Crystal record: Ta2NbWCu2 (Cmmm)

This crystal was modelled from Ta2NbWRu2 (P2/m; itself made from TaRu by substitution) by replacing Ru by Cu.

How was it computed?
The geometry is from r2SCAN (500 eV cutoff) under symmetry constraints. Values from the hybrid HSE06 follow a separate relaxation.

Computing times, on virtual CPUs of a shared AMD EPYC server
Method | k-points | One run
r2SCAN | 8×11×8 | 76 s on 1 CPU
r2SCAN+SOC | 8×11×8 | 80 s on 2 CPUs
HSE12s | 7×9×7 | 43 s on 6 CPUs
HSE06 | 7×9×7 | 40 s on 6 CPUs
One run is the wall time to compute the 6-atom cell from scratch, at fixed geometry with those k-points, plus any analysis of its bands, orbitals and charges, which differs between methods.

The plasma energy is the unscreened one, from the bands' slopes on the Fermi surface, which was sampled on a fine grid of its own, and not on the k-mesh. It is not the plasmon's energy, which is shifted by transitions between bands. Among metals that have been measured, Drude fits to optical data mostly come within 10% of such values for simple and noble metals. They are up to about 40% lower for transition metals and their compounds, and lower still for strongly correlated ones. The mean over directions is a root mean square. Spin-orbit coupling can matter with Ta and W: in tests on metals with 5d elements, it lowered the plasma energy by 5% typically and 17% at most. The product ρλ of resistivity and mean free path follows from the Fermi surface alone, which was sampled on a fine grid of its own, and not on the k-mesh. It assumes one mean free path λ for all electrons, and gives neither ρ nor λ by itself. The smaller it is, the less resistivity a thin film's or wire's surfaces add. As a guide to real films it is rough: among metals that have been measured, fits to resistivity against thickness match it for some, and are larger for most, at times tenfold. The mean over directions is a harmonic one. Spin-orbit coupling can matter with Ta and W: in tests on W and Pt, it raised ρλ by 10 to 25%. HSE06 tends to make a metal's bands too wide and its moments too large, so a GGA is often nearer to measurement.

What does the calculation predict?
Property | r2SCAN | HSE06
Formation energy (eV/atom) | 0.096 | 0.114
Volume per atom (Å³) | 15.64 | 15.72
Drude plasma energy (mean over directions), in eV | 3.90 | n/a
Resistivity times mean free path, ρλ (mean over directions), in 10⁻¹⁶ Ω m² | 13.6 | n/a

It has no band gap in r2SCAN. It has none in HSE12s or HSE06 either.

What is known of its stability?
At 0 K, PBEsol in a DFT program finds it unstable against strain, though HSE06 finds no imaginary vibration at the zone centre. In r2SCAN it is unstable against its elements.

Where are the atoms?
data_Ta2NbWCu2
_symmetry_space_group_name_H-M 'Cmmm'
_symmetry_Int_Tables_number 65
_cell_length_a 4.404
_cell_length_b 13.102
_cell_length_c 3.252
_cell_angle_alpha 90
_cell_angle_beta 90
_cell_angle_gamma 90
loop_
_atom_site_label
_atom_site_fract_x
_atom_site_fract_y
_atom_site_fract_z
Nb1 0 0.5 0.5
Cu1 0 0.3343 0
Ta1 0 0.1682 0.5
W1 0 0 0